Relaxed structures: Mg4La2PdAu

In Mg4La2PdAu, one Au atom in 4 was replaced by Ni, Cu or Pt. All runs used one cell of 32 atoms, in which the atoms and the lattice relaxed.

Mg4La2PdAu (Amm2), relaxed in r2SCAN+rVV10:
{"group": "Amm2", "cell": {"a": 8.206, "b": 4.464, "c": 10.47}, "sites": [["Au", "2b", 0.5, 0, 0.1707], ["La", "2a", 0, 0, 0.998], ["La", "2b", 0.5, 0, 0.8823], ["Mg", "4c", 0.1921, 0, 0.288], ["Mg", "4c", 0.3015, 0, 0.5943], ["Pd", "2a", 0, 0, 0.7191]]}

Ni substituting for Au in Mg4La2PdAu (Amm2), 1 in 4, relaxed in r2SCAN:
{"group": "Cmm2", "cell": {"a": 8.837, "b": 16.58, "c": 10.467}, "sites": [["Au", "2a", 0, 0, 0.1714], ["Au", "4d", 0.2484, 0.5, 0.6705], ["La", "2a", 0, 0, 0.8823], ["La", "2b", 0, 0.5, 0.8995], ["La", "4c", 0.25, 0.25, 0.4982], ["La", "4d", 0.2369, 0.5, 0.3756], ["La", "4e", 0, 0.2486, 0.9991], ["Mg", "4e", 0, 0.0978, 0.5909], ["Mg", "4e", 0, 0.1528, 0.2889], ["Mg", "4e", 0, 0.3476, 0.2834], ["Mg", "4e", 0, 0.4007, 0.5989], ["Mg", "8f", 0.246, 0.4016, 0.096], ["Mg", "8f", 0.2493, 0.3465, 0.7885], ["Ni", "2b", 0, 0.5, 0.1629], ["Pd", "4c", 0.25, 0.25, 0.219], ["Pd", "4e", 0, 0.2487, 0.7179]]}

Ni substituting for Au in Mg4La2PdAu (Amm2), 1 in 4, relaxed in PBEsol:
{"group": "Cmm2", "cell": {"a": 8.688, "b": 16.498, "c": 10.369}, "sites": [["Au", "2a", 0, 0, 0.1706], ["Au", "4d", 0.248, 0.5, 0.6695], ["La", "2a", 0, 0, 0.8809], ["La", "2b", 0, 0.5, 0.8965], ["La", "4c", 0.25, 0.25, 0.5004], ["La", "4d", 0.2358, 0.5, 0.3738], ["La", "4e", 0, 0.2483, 0.0012], ["Mg", "4e", 0, 0.098, 0.5889], ["Mg", "4e", 0, 0.1526, 0.2911], ["Mg", "4e", 0, 0.3474, 0.2861], ["Mg", "4e", 0, 0.3999, 0.5961], ["Mg", "8f", 0.245, 0.4014, 0.094], ["Mg", "8f", 0.2489, 0.3466, 0.791], ["Ni", "2b", 0, 0.5, 0.1657], ["Pd", "4c", 0.25, 0.25, 0.2183], ["Pd", "4e", 0, 0.2485, 0.7174]]}

Ni substituting for Au in Mg4La2PdAu (Amm2), 1 in 4, relaxed in r2SCAN+rVV10:
{"group": "Cmm2", "cell": {"a": 8.8, "b": 16.509, "c": 10.427}, "sites": [["Au", "2a", 0, 0, 0.1709], ["Au", "4d", 0.2483, 0.5, 0.67], ["La", "2a", 0, 0, 0.8819], ["La", "2b", 0, 0.5, 0.899], ["La", "4c", 0.25, 0.25, 0.4987], ["La", "4d", 0.2369, 0.5, 0.3753], ["La", "4e", 0, 0.2486, 0.9996], ["Mg", "4e", 0, 0.0978, 0.5904], ["Mg", "4e", 0, 0.1527, 0.2894], ["Mg", "4e", 0, 0.3476, 0.2839], ["Mg", "4e", 0, 0.4006, 0.5985], ["Mg", "8f", 0.246, 0.4016, 0.0956], ["Mg", "8f", 0.2492, 0.3467, 0.789], ["Ni", "2b", 0, 0.5, 0.1626], ["Pd", "4c", 0.25, 0.25, 0.2193], ["Pd", "4e", 0, 0.2486, 0.7182]]}

Cu substituting for Au in Mg4La2PdAu (Amm2), 1 in 4, relaxed in r2SCAN:
{"group": "Cmm2", "cell": {"a": 8.946, "b": 16.474, "c": 10.469}, "sites": [["Au", "2a", 0, 0, 0.1711], ["Au", "4d", 0.249, 0.5, 0.6713], ["Cu", "2b", 0, 0.5, 0.1717], ["La", "2a", 0, 0, 0.8827], ["La", "2b", 0, 0.5, 0.8891], ["La", "4c", 0.25, 0.25, 0.4974], ["La", "4d", 0.2467, 0.5, 0.3806], ["La", "4e", 0, 0.2495, 0.9977], ["Mg", "4e", 0, 0.0986, 0.5935], ["Mg", "4e", 0, 0.1538, 0.2875], ["Mg", "4e", 0, 0.3471, 0.2857], ["Mg", "4e", 0, 0.401, 0.5962], ["Mg", "8f", 0.2476, 0.4014, 0.0949], ["Mg", "8f", 0.2495, 0.3461, 0.7878], ["Pd", "4c", 0.25, 0.25, 0.2191], ["Pd", "4e", 0, 0.2495, 0.718]]}

Cu substituting for Au in Mg4La2PdAu (Amm2), 1 in 4, relaxed in PBEsol:
{"group": "Cmm2", "cell": {"a": 8.788, "b": 16.393, "c": 10.373}, "sites": [["Au", "2a", 0, 0, 0.1703], ["Au", "4d", 0.2489, 0.5, 0.6703], ["Cu", "2b", 0, 0.5, 0.1716], ["La", "2a", 0, 0, 0.8811], ["La", "2b", 0, 0.5, 0.8873], ["La", "4c", 0.25, 0.25, 0.4997], ["La", "4d", 0.2465, 0.5, 0.3789], ["La", "4e", 0, 0.2491, 0.9999], ["Mg", "4e", 0, 0.0989, 0.5912], ["Mg", "4e", 0, 0.1537, 0.29], ["Mg", "4e", 0, 0.3471, 0.2884], ["Mg", "4e", 0, 0.4004, 0.5937], ["Mg", "8f", 0.2469, 0.4011, 0.0929], ["Mg", "8f", 0.2492, 0.3462, 0.7904], ["Pd", "4c", 0.25, 0.25, 0.2183], ["Pd", "4e", 0, 0.2493, 0.7174]]}

Cu substituting for Au in Mg4La2PdAu (Amm2), 1 in 4, relaxed in r2SCAN+rVV10:
{"group": "Cmm2", "cell": {"a": 8.908, "b": 16.401, "c": 10.429}, "sites": [["Au", "2a", 0, 0, 0.1706], ["Au", "4d", 0.2489, 0.5, 0.6708], ["Cu", "2b", 0, 0.5, 0.1714], ["La", "2a", 0, 0, 0.8822], ["La", "2b", 0, 0.5, 0.8889], ["La", "4c", 0.25, 0.25, 0.4979], ["La", "4d", 0.2467, 0.5, 0.3802], ["La", "4e", 0, 0.2494, 0.9981], ["Mg", "4e", 0, 0.0986, 0.5929], ["Mg", "4e", 0, 0.1537, 0.288], ["Mg", "4e", 0, 0.3472, 0.2862], ["Mg", "4e", 0, 0.401, 0.5957], ["Mg", "8f", 0.2476, 0.4014, 0.0945], ["Mg", "8f", 0.2494, 0.3462, 0.7883], ["Pd", "4c", 0.25, 0.25, 0.2193], ["Pd", "4e", 0, 0.2493, 0.7183]]}

Pt substituting for Au in Mg4La2PdAu (Amm2), 1 in 4, relaxed in r2SCAN:
{"group": "Cmm2", "cell": {"a": 8.832, "b": 16.602, "c": 10.524}, "sites": [["Au", "2a", 0, 0, 0.1713], ["Au", "4d", 0.2494, 0.5, 0.6704], ["La", "2a", 0, 0, 0.8826], ["La", "2b", 0, 0.5, 0.8902], ["La", "4c", 0.25, 0.25, 0.4981], ["La", "4d", 0.24, 0.5, 0.3779], ["La", "4e", 0, 0.2488, 0.9992], ["Mg", "4e", 0, 0.0985, 0.5923], ["Mg", "4e", 0, 0.1531, 0.2887], ["Mg", "4e", 0, 0.3467, 0.285], ["Mg", "4e", 0, 0.4003, 0.5972], ["Mg", "8f", 0.2468, 0.4014, 0.096], ["Mg", "8f", 0.2497, 0.3463, 0.7882], ["Pd", "4c", 0.25, 0.25, 0.2183], ["Pd", "4e", 0, 0.2493, 0.7184], ["Pt", "2b", 0, 0.5, 0.1673]]}

Pt substituting for Au in Mg4La2PdAu (Amm2), 1 in 4, relaxed in PBEsol:
{"group": "Cmm2", "cell": {"a": 8.705, "b": 16.502, "c": 10.416}, "sites": [["Au", "2a", 0, 0, 0.1704], ["Au", "4d", 0.2492, 0.5, 0.6695], ["La", "2a", 0, 0, 0.881], ["La", "2b", 0, 0.5, 0.8883], ["La", "4c", 0.25, 0.25, 0.5003], ["La", "4d", 0.2398, 0.5, 0.3765], ["La", "4e", 0, 0.2488, 0.0012], ["Mg", "4e", 0, 0.0988, 0.5903], ["Mg", "4e", 0, 0.153, 0.2909], ["Mg", "4e", 0, 0.3468, 0.2876], ["Mg", "4e", 0, 0.3997, 0.5948], ["Mg", "8f", 0.2468, 0.4009, 0.0938], ["Mg", "8f", 0.2496, 0.3464, 0.7906], ["Pd", "4c", 0.25, 0.25, 0.218], ["Pd", "4e", 0, 0.2492, 0.718], ["Pt", "2b", 0, 0.5, 0.1672]]}

Pt substituting for Au in Mg4La2PdAu (Amm2), 1 in 4, relaxed in r2SCAN+rVV10:
{"group": "Cmm2", "cell": {"a": 8.795, "b": 16.527, "c": 10.485}, "sites": [["Au", "2a", 0, 0, 0.1708], ["Au", "4d", 0.2493, 0.5, 0.6699], ["La", "2a", 0, 0, 0.8822], ["La", "2b", 0, 0.5, 0.8896], ["La", "4c", 0.25, 0.25, 0.4986], ["La", "4d", 0.2402, 0.5, 0.3776], ["La", "4e", 0, 0.2488, 0.9997], ["Mg", "4e", 0, 0.0985, 0.5918], ["Mg", "4e", 0, 0.1529, 0.2892], ["Mg", "4e", 0, 0.3468, 0.2856], ["Mg", "4e", 0, 0.4002, 0.5966], ["Mg", "8f", 0.2469, 0.4013, 0.0955], ["Mg", "8f", 0.2497, 0.3464, 0.7887], ["Pd", "4c", 0.25, 0.25, 0.2186], ["Pd", "4e", 0, 0.2492, 0.7188], ["Pt", "2b", 0, 0.5, 0.1669]]}
